Computed properties of In5B2Sb3As4 (R3m)

This crystal was built from In5Ga2P3As4 (R3m; itself made from InAs by substitution) by replacing P by Sb, then replacing Ga by B.

How was it computed?
Structure relaxed by r2SCAN in our DFT code. Relaxed separately: PBEsol (our DFT code) and the machine-learned potential PET-OMAD-S.

Computing times, on virtual CPUs of a shared AMD EPYC server
Method | k-points | One run
r2SCAN (our DFT code) | 8×8×8 | 3.3 min on 2 CPUs
r2SCAN (VASP) | 8×8×8 | not given
PBEsol (our DFT code) | 8×8×8 | 2.1 min on 2 CPUs
r2SCAN+SOC (our DFT code) | 8×8×8 | 3 min on 8 CPUs
OFR2 (VASP) | 8×8×8 | not given
HSE06 (our DFT code) | 4×4×4 | 68 s on 6 CPUs
PET-OMAD-S | n/a | under 1 s on 1 CPU
One run is the wall time to compute the 14-atom cell from scratch, at fixed geometry with those k-points, plus any analysis of its bands, orbitals and charges, which differs between methods.

The density of states is a broadened average over interpolated bands, and can be 20% or more from the value at the Fermi level itself.

What does the calculation predict?
Method | Formation energy (eV/atom) | Volume per atom (Å³) | Bulk modulus (GPa) | Density of states within 0.4 eV of E_F (states/eV per atom)
r2SCAN | 0.067 | 26.70 | n/a | 0.08
PBEsol | 0.203 | 26.21 | n/a | 0.13
PET-OMAD-S | 0.193 | 26.11 | 56 | n/a

It has no band gap in r2SCAN.

What is known of its stability?
At 0 K, PET-OMAD-S finds a vibration that is very soft or unstable. In r2SCAN it is unstable against its elements.

Where are the atoms?
The crystal is trigonal, R3m (No. 160, hexagonal axes), with a = 4.202 Å, c = 73.354 Å. Its sites are Sb 3a (0, 0, 0.0039), 3a (0, 0, 0.4286), 3a (0, 0, 0.8511); B 3a (0, 0, 0.3978), 3a (0, 0, 0.1046); As 3a (0, 0, 0.7237), 3a (0, 0, 0.1330), 3a (0, 0, 0.5703), 3a (0, 0, 0.2859); In 3a (0, 0, 0.6880), 3a (0, 0, 0.8128), 3a (0, 0, 0.5347), 3a (0, 0, 0.2500), 3a (0, 0, 0.9657).